Crystal record: PbGeTeO6 (P312)

The starting structure is a calculated one, made by putting other elements into a structure from the Materials Project or the Crystallography Open Database and relaxing it with the learned potential PET-OMat.

How was it computed?
We optimised the atoms and lattice with plane-wave HSE06 in our DFT code, keeping the symmetry. We then ran the hybrid HISS+SOC (our DFT code) on the result. For comparison we relaxed it with r2SCAN (our DFT code).

Computing times, on virtual CPUs of a shared AMD EPYC server
Method | k-points | One run
HSE06 (our DFT code) | 6×6×5 | 91 s on 2 CPUs
HSE06 (VASP) | 3×3×3 | not given
r2SCAN (our DFT code) | 6×6×5 | 46 s on 1 CPU
r2SCAN+rVV10 (our DFT code) | 6×6×5 | 23 s on 1 CPU
HISS+SOC (our DFT code) | 3×3×3 | 2.9 min on 2 CPUs
One run is the wall time to compute the 9-atom cell from scratch, at fixed geometry with those k-points, plus any analysis of its bands, orbitals and charges, which differs between methods. Semilocal runs correct the energies, forces and stresses of HSE06 (VASP) and HISS+SOC (our DFT code) for a coarse k-mesh, and a single run's time leaves them out.

HISS is a doubly range-separated hybrid on PBE, with exact exchange only at middle range.

Where are the atoms?
The crystal is trigonal, P312 (No. 149), with a = 5.090 Å, c = 5.511 Å. Its sites are O 6l (0.0032, 0.6198, 0.306); Ge 1d (1/3, 2/3, 1/2); Te 1f (2/3, 1/3, 1/2); Pb 1a (0, 0, 0). Ge has 6 O at 1.90 Å; Te has 6 O at 1.92 Å; Pb has 6 O at 2.57 Å.

What does the calculation predict?
Property | HSE06 | r2SCAN | HISS+SOC
Band gap (eV) | 3.66 | 2.72 | 4.19
Formation energy (eV/atom) | −1.306 | −1.440 | n/a
Volume per atom (Å³) | 13.74 | 13.73 | n/a
Harmonic-mean electron mass (m_e) | n/a | 0.424 | 0.423
Harmonic-mean hole mass (m_e) | n/a | 0.65 | 0.59

In HSE06 the gap is indirect.

What has been measured?
The measured lattice constant a is 5.0885 Å (Kuchugura et al., 2021), while HSE06 gives 5.090 Å. The measured lattice constant c is 5.4487 Å (Kuchugura et al., 2021), while HSE06 gives 5.511 Å. The measured volume per atom is 13.58 Å³ (Kuchugura et al., 2019), while HSE06 gives 13.74 Å³.

What is known of its stability?
At 0 K, PBEsol in our DFT code finds no imaginary vibration at the zone centre.